Crystal record: SrAgNiZn (R3m)

SrAgNiZn was built from SrIrNiZn (R3m) by replacing Ir by Ag.

Our DFT code relaxed the cell in r2SCAN, with our DFT code's soft PAW datasets, plane waves to 500 eV, Gaussian smearing of 0.1 eV. A copy was also relaxed with PBEsol (our DFT code).

Computing times, on virtual CPUs of a shared AMD EPYC server
Method | k-points | One run
r2SCAN (our DFT code) | 11×11×11 | 1.7 min on 1 CPU
PBEsol (our DFT code) | 11×11×11 | 71 s on 1 CPU
MS2 (VASP) | 11×11×11 | not given
HSE06 (our DFT code) | 9×9×9 | 61 s on 6 CPUs
HISS+SOC (our DFT code) | 9×9×9 | 6.3 min on 16 CPUs
PBEsol+DMFT (w2dynamics) | 10×10×10 | not given
One run is the wall time to compute the 4-atom cell from scratch, at fixed geometry with those k-points, plus any analysis of its bands, orbitals and charges, which differs between methods. DMFT's k-points and times are for primitive cells, which can have fewer atoms, and one run covers its bands and all the iterations of its loop.

In a related crystal, the resistivity from phonons at 300 K (mean over directions) still moved with denser meshes of phonons and over the Fermi surface. The properties listed below are for a state with no moment on Ni. The plasma energy is the unscreened one, from the bands' slopes on the Fermi surface, which was sampled on a fine grid of its own, and not on the k-mesh. It is not the plasmon's energy, which is shifted by transitions between bands. Among metals that have been measured, Drude fits to optical data mostly come within 10% of such values for simple and noble metals. They are up to about 40% lower for transition metals and their compounds, and lower still for strongly correlated ones. The mean over directions is a root mean square, and can be far from the value in any one direction: here the values in the basal plane and along c differ by a factor of up to 2.2. The resistivity is only the part that phonons cause in a perfect, ordered crystal, by the Boltzmann equation with harmonic phonons and no thermal expansion. In tests, half of 74 compounds measured 1.1 to 2 times r2SCAN's value, or 1.2 to 2.1 times PBEsol's, in part from their defects. A quarter measured more, carbides often several times as much, and a few about a third less than was computed. The mean over directions is the inverse of the mean conductivity, and is near a polycrystal's value.

{"space_group": "R3m (No. 160, hexagonal axes)", "abc_angstrom": [4.39, 4.39, 15.833], "angles": [90, 90, 120], "sites": [["Ni", "3a", 0, 0, 0.1873], ["Zn", "3a", 0, 0, 0.8104], ["Sr", "3a", 0, 0, 0.0014], ["Ag", "3a", 0, 0, 0.5108]]}

At 0 K, r2SCAN finds no imaginary vibration in a supercell of 256 atoms.

Property | Method and value
Formation energy (eV/atom) | r2SCAN gives −0.094, PBEsol gives −0.097
Volume per atom (Å³) | r2SCAN gives 22.03, PBEsol gives 21.39
Resistivity from phonons at 300 K (mean over directions), in μΩ cm | r2SCAN gives 21.9, PBEsol gives 20.1
Drude plasma energy (mean over directions), in eV | r2SCAN gives 4.29, PBEsol gives 4.41

It has no band gap in r2SCAN. It has none in HSE06 or HISS+SOC either. Dynamical mean-field theory (PBEsol+DMFT in w2dynamics; U = 8.5 eV and J = 0.93 eV on Ni d) describes the paramagnet at 600 K. Such results depend on U and J. The paramagnet is a Fermi liquid. It has a mass enhancement of 1.3 and no large unscreened d moment.